Relaxed structures: Mo2SeTe3

In Mo2SeTe3, one Se atom in 4 was replaced by S, As or Bi. All runs used one cell of 24 atoms, in which the atoms and the lattice relaxed.

Mo2SeTe3 (P3m1), relaxed in rev-vdW-DF2 (VASP):
{"group": "P3m1", "cell": {"a": 3.476, "c": 13.792}, "sites": [["Mo", "1b", "1/3", "2/3", 0.7454], ["Mo", "1c", "2/3", "1/3", 0.2607], ["Se", "1b", "1/3", "2/3", 0.377], ["Te", "1b", "1/3", "2/3", 0.1264], ["Te", "1c", "2/3", "1/3", 0.612], ["Te", "1c", "2/3", "1/3", 0.8785]]}

S substituting for Se in Mo2SeTe3 (P3m1), 1 in 4, relaxed in rev-vdW-DF2 (VASP):
{"group": "P3m1", "cell": {"a": 6.933, "c": 13.757}, "sites": [["Mo", "1a", 0, 0, 0.7452], ["Mo", "1c", "2/3", "1/3", 0.2625], ["Mo", "3d", 0.0002, 0.5001, 0.7448], ["Mo", "3d", 0.164, 0.328, 0.2623], ["S", "1a", 0, 0, 0.3674], ["Se", "3d", 0.0003, 0.5001, 0.3789], ["Te", "1a", 0, 0, 0.1244], ["Te", "1c", "2/3", "1/3", 0.6111], ["Te", "1c", "2/3", "1/3", 0.8785], ["Te", "3d", 0.0005, 0.5003, 0.1281], ["Te", "3d", 0.1663, 0.3327, 0.6108], ["Te", "3d", 0.1668, 0.3337, 0.8786]]}

As substituting for Se in Mo2SeTe3 (P3m1), 1 in 4, relaxed in rev-vdW-DF2 (VASP):
{"group": "P3m1", "cell": {"a": 6.976, "c": 13.565}, "sites": [["As", "1a", 0, 0, 0.3795], ["Mo", "1a", 0, 0, 0.7428], ["Mo", "1c", "2/3", "1/3", 0.265], ["Mo", "3d", 0.0005, 0.5003, 0.7421], ["Mo", "3d", 0.1669, 0.3339, 0.2644], ["Se", "3d", 0.0008, 0.5004, 0.3805], ["Te", "1a", 0, 0, 0.1288], ["Te", "1c", "2/3", "1/3", 0.6078], ["Te", "1c", "2/3", "1/3", 0.877], ["Te", "3d", 0.1658, 0.3317, 0.6074], ["Te", "3d", 0.1668, 0.3337, 0.8776], ["Te", "3d", 0.5008, 0.0015, 0.1277]]}

Bi substituting for Se in Mo2SeTe3 (P3m1), 1 in 4, relaxed in rev-vdW-DF2 (VASP):
{"group": "P3m1", "cell": {"a": 7.009, "c": 13.719}, "sites": [["Bi", "1a", 0, 0, 0.3982], ["Mo", "1a", 0, 0, 0.7446], ["Mo", "1c", "2/3", "1/3", 0.2604], ["Mo", "3d", 0.1715, 0.3431, 0.2588], ["Mo", "3d", 0.5005, 0.0009, 0.7448], ["Se", "3d", 0.0002, 0.5001, 0.3746], ["Te", "1a", 0, 0, 0.1311], ["Te", "1c", "2/3", "1/3", 0.611], ["Te", "1c", "2/3", "1/3", 0.8782], ["Te", "3d", 0.1665, 0.3331, 0.8781], ["Te", "3d", 0.1669, 0.3337, 0.6123], ["Te", "3d", 0.5012, 0.0024, 0.1236]]}
